Tetragonal Fe2PdNi from first principles

The starting structure is a calculated one from the Alexandria database (agm003637819).

We optimised the atoms and lattice with plane-wave PBEsol in our DFT code, keeping the symmetry. We then ran the hybrid HSE06 (our DFT code) on the result. For comparison we relaxed it with the machine-learned potential MACE-MPA-0 and r2SCAN (our DFT code).

Computing times, on virtual CPUs of a shared AMD EPYC server
Method | k-points | One run
PBEsol (our DFT code) | 14×14×14 | 89 s on 1 CPU
r2SCAN (our DFT code) | 14×14×14 | 77 s on 1 CPU
rMS-RPBEl (VASP) | 14×14×14 | not given
HSE06 (our DFT code) | 13×13×13 | 1.9 min on 16 CPUs
HSEsol (our DFT code) | 13×13×13 | 80 s on 16 CPUs
MACE-MPA-0 | n/a | under 1 s on 1 CPU
PBEsol+DMFT (w2dynamics) | 10×10×10 | not given
One run is the wall time to compute the 4-atom cell from scratch, at fixed geometry with those k-points, plus any analysis of its bands, orbitals and charges, which differs between methods. DMFT's k-points and times are for primitive cells, which can have fewer atoms, and one run covers its bands and all the iterations of its loop.

The Fermi velocity is from interpolated bands, which at times puts it 10 to 20% too low. HSE06 tends to make a metal's bands too wide and its moments too large, so a GGA is often nearer to measurement. The density of states is a broadened average over interpolated bands, and can be 20% or more from the value at the Fermi level itself. Bulk Fe2PdNi was computed with parallel spins. At its relaxed geometry under PBEsol, the lower of two antiparallel starts ends about 85 meV per magnetic atom higher, and no other order was tried.

The crystal is tetragonal (I4/mmm). Its primitive cell in POSCAR format:
Fe2PdNi
1.0
-1.8074 1.8074 3.677
1.8074 -1.8074 3.677
1.8074 1.8074 -3.677
Fe Ni Pd
2 1 1
Direct
0.75 0.25 0.5
0.25 0.75 0.5
0 0 0
0.5 0.5 0

Property | PBEsol | HSE06 | MACE-MPA-0 | r2SCAN
Formation energy (eV/atom) | −0.017 | n/a | −0.026 | −0.089
Spin moment per atom (μB) | 1.61 | 1.83 | n/a | 1.75
Volume per atom (Å³) | 12.01 | n/a | 12.71 | 12.46
Bulk modulus (GPa) | 204 | n/a | 161 | 184
Density of states at E_F (states/eV per atom) | 0.61 | 0.37 | n/a | 0.60
Shear modulus (GPa) | 89 | n/a | 68 | 68
Highest phonon at Γ (cm⁻¹) | 273 | n/a | 232 | 273
Mean Fermi velocity (10⁵ m/s) | 4.6 | n/a | n/a | 5.0

It has no band gap in PBEsol, and the states at the Fermi level are mainly Fe d. It has none in HSE06 or HSEsol either. The force field EAM disagrees on the shear modulus, giving 44 GPa. Dynamical mean-field theory (PBEsol+DMFT in w2dynamics; U = 6.6 eV and J = 0.82 eV on Fe d; U = 8.5 eV and J = 0.93 eV on Ni d; U = 5.1 eV and J = 0.7 eV on Pd d) describes the paramagnet at 600 K. Such results depend on U and J. The paramagnet is a bad metal, in which d electrons of Fe scatter too strongly to form quasiparticles, so it has no mass enhancement. It has unscreened d moments of up to 2.4 μB.

At 0 K, PBEsol finds no imaginary vibration at the zone centre.